Computed properties of SrLaZnSbO6 (F-43m)

This crystal was built from SrLaZnNbO6 (F-43m) by replacing Nb by Sb.

We optimised the atoms and lattice with plane-wave PBE in VASP, keeping the symmetry. We then ran the hybrid HSE06@PBE (GPAW) on the result. For comparison we relaxed it with PBEsol+U (Quantum ESPRESSO; U = 7 eV on Zn 3d with atomic projectors).

Computing times, on virtual CPUs of a shared server
Method | k-points | One run
PBE (VASP) | 6×6×6 | not given
PBEsol+U (Quantum ESPRESSO) | 6×6×6 | not given
r2SCAN (GPAW) | 6×6×6 | 9.3 min on 2 CPUs
HSE06@PBE (GPAW) | 3×3×3 | 1.8 min on 4 CPUs
One run is the wall time to compute the 10-atom cell from scratch, at fixed geometry with those k-points, plus any analysis of its bands, orbitals and charges, which differs between methods.

A machine-learned potential finds that this structure, once disturbed, distorts and gains at least 73 meV per atom.

Property | PBE | HSE06@PBE | PBEsol+U
Band gap (eV) | 2.02 | 3.91 | 2.55
Formation energy (eV/atom) | −2.235 | n/a | n/a
Volume per atom (Å³) | 13.13 | n/a | 12.64
Harmonic-mean electron mass (m_e) | 0.261 | n/a | 0.277
Mean electronic permittivity | 4.81 | n/a | n/a
Highest TO phonon at Γ (cm⁻¹) | 749 | n/a | 782

In PBE the gap is direct; the valence edge is mainly O p and Zn d; the conduction edge is mainly Sb s, Zn s and O s.

At 0 K, PBE finds it unstable, with imaginary vibration at the zone centre (down to 219i cm⁻¹).

{"space_group": "F-43m (No. 216)", "abc_angstrom": [8.068, 8.068, 8.068], "angles": [90, 90, 90], "sites": [["O", "24f", 0, 0, 0.2545], ["Zn", "4a", 0, 0, 0], ["Sr", "4d", 0.25, 0.25, 0.75], ["Sb", "4b", 0, 0, 0.5], ["La", "4c", 0.25, 0.25, 0.25]]}

Zn has 6 O at 2.05 Å; Sb has 6 O at 1.98 Å.